Relaxed structures: Zr3Zn4In2

Films of Zr3Zn4In2 were cut with (001) or (110) faces. Each has the bulk's composition, and bare surfaces. Indices refer to the conventional cell of the ordered crystal (C2/m). On the hexagonal axes of the simpler crystal in which Zn and In aren't told apart, (001) is of the type {10-11} and (110) is of the type {21-31}. The in-plane lattice was held at the bulk's, and all atoms relaxed.

Zr3Zn4In2 (C2/m), relaxed in r2SCAN+D3(BJ)-ATM:
{"group": "C2/m", "cell": {"a": 10.094, "b": 4.437, "c": 8.343, "beta": 117.31}, "sites": [["In", "4i", 0.1176, 0.5, 0.2805], ["Zn", "4i", 0.05, 0, 0.3919], ["Zn", "4i", 0.2317, 0.5, 0.053], ["Zr", "2a", 0, 0, 0], ["Zr", "4i", 0.1629, 0.5, 0.6724]]}

The (001) surface of Zr3Zn4In2 (C2/m), 14.7 Å film, relaxed in r2SCAN:
18
Lattice="5.5342 0.0034 0 -1.7932 4.0749 0 0 0 26.1378" pbc="T T F"
Zn 1.355 3.029 6.72
In 0.971 0.427 7.015
Zr 3.756 1.653 7.041
Zn 2.963 3.736 8.994
Zr 0.178 2.511 9.302
Zn 3.089 1.359 9.797
In 1.192 0.525 11.417
Zr 2.168 3.386 11.822
Zn -0.741 2.106 12.229
Zn 3.154 1.388 13.909
Zr 0.245 0.108 14.315
In 1.221 2.969 14.721
Zn -0.676 2.134 16.341
Zr 2.234 0.983 16.836
Zn 3.191 3.836 17.144
Zr 4.19 1.844 19.096
In 1.442 3.067 19.123
Zn 1.057 0.465 19.418

The (001) surface of Zr3Zn4In2 (C2/m), 14.7 Å film, relaxed in PBEsol:
18
Lattice="5.489 0 0 -1.7811 4.0473 0 0 0 26.1378" pbc="T T F"
Zn 1.378 3.022 6.776
In 0.99 0.436 7.08
Zr 3.756 1.653 7.105
Zn 2.959 3.718 9.04
Zr 0.194 2.501 9.334
Zn 3.078 1.355 9.832
In 1.187 0.522 11.431
Zr 2.148 3.361 11.836
Zn -0.735 2.092 12.233
Zn 3.126 1.376 13.905
Zr 0.243 0.107 14.302
In 1.204 2.945 14.707
Zn -0.688 2.113 16.306
Zr 2.197 0.967 16.804
Zn 3.14 3.797 17.098
Zr 4.124 1.815 19.033
In 1.401 3.032 19.058
Zn 1.013 0.446 19.361

The (001) surface of Zr3Zn4In2 (C2/m), 14.7 Å film, relaxed in r2SCAN+D3(BJ)-ATM:
18
Lattice="5.513 0.0021 0 -1.7873 4.0615 0 0 0 26.1378" pbc="T T F"
Zn 1.353 3.019 6.739
In 0.97 0.427 7.039
Zr 3.746 1.648 7.056
Zn 2.955 3.725 9.013
Zr 0.182 2.504 9.317
Zn 3.078 1.354 9.808
In 1.187 0.523 11.423
Zr 2.157 3.373 11.826
Zn -0.738 2.099 12.232
Zn 3.141 1.382 13.905
Zr 0.246 0.108 14.311
In 1.215 2.959 14.715
Zn -0.675 2.127 16.33
Zr 2.221 0.977 16.821
Zn 3.173 3.82 17.125
Zr 4.17 1.835 19.082
In 1.433 3.055 19.099
Zn 1.05 0.462 19.399

The (110) surface of Zr3Zn4In2 (C2/m), 7.9 Å film, relaxed in r2SCAN:
18
Lattice="5.5342 -0.0087 0 -2.0126 7.6052 0 0 0 19.9897" pbc="T T F"
In 3.048 5.956 6.561
Zn 1.339 0.306 6.965
Zr 1.718 3.206 7.098
Zn -1.012 3.847 7.553
Zr 4.054 0.963 7.778
Zn 0.649 5.766 7.928
Zn 1.011 1.365 9.2
In 3.006 3.061 9.744
Zr 3.415 6.122 9.712
In 0.659 7.045 10.245
Zr 0.249 3.984 10.278
Zn 4.666 1.136 10.79
Zn 3.016 4.34 12.062
Zr 1.623 1.538 12.212
Zn -0.858 6.267 12.436
Zr 1.947 6.9 12.892
Zn 4.338 2.194 13.025
In 0.617 4.149 13.429

The (110) surface of Zr3Zn4In2 (C2/m), 7.9 Å film, relaxed in PBEsol:
18
Lattice="5.489 0 0 -1.9843 7.5321 0 0 0 19.9897" pbc="T T F"
In 3.041 5.88 6.582
Zn 1.332 0.285 6.985
Zr 1.73 3.153 7.124
Zn -0.979 3.783 7.577
Zr 4.013 0.939 7.812
Zn 0.656 5.692 7.938
Zn 1.007 1.356 9.203
Zr 3.394 6.068 9.702
In 2.993 3.043 9.751
In 0.657 6.976 10.238
Zr 0.256 3.951 10.288
Zn 4.628 1.13 10.787
Zn 2.994 4.327 12.052
Zr 1.622 1.547 12.178
Zn -0.86 6.235 12.413
Zr 1.921 6.865 12.866
Zn 4.303 2.201 13.005
In 0.609 4.138 13.408

The (110) surface of Zr3Zn4In2 (C2/m), 7.9 Å film, relaxed in r2SCAN+D3(BJ)-ATM:
18
Lattice="5.513 -0.0059 0 -2.001 7.574 0 0 0 19.9897" pbc="T T F"
In 3.036 5.917 6.543
Zn 1.333 0.287 6.979
Zr 1.717 3.182 7.089
Zn -0.999 3.822 7.572
Zr 4.038 0.948 7.78
Zn 0.658 5.731 7.945
Zn 1.007 1.362 9.202
In 2.991 3.048 9.74
Zr 3.411 6.097 9.689
In 0.664 7.019 10.25
Zr 0.245 3.97 10.301
Zn 4.65 1.131 10.788
Zn 2.997 4.336 12.045
Zr 1.619 1.546 12.21
Zn -0.859 6.252 12.418
Zr 1.939 6.885 12.9
Zn 4.323 2.207 13.011
In 0.619 4.15 13.447
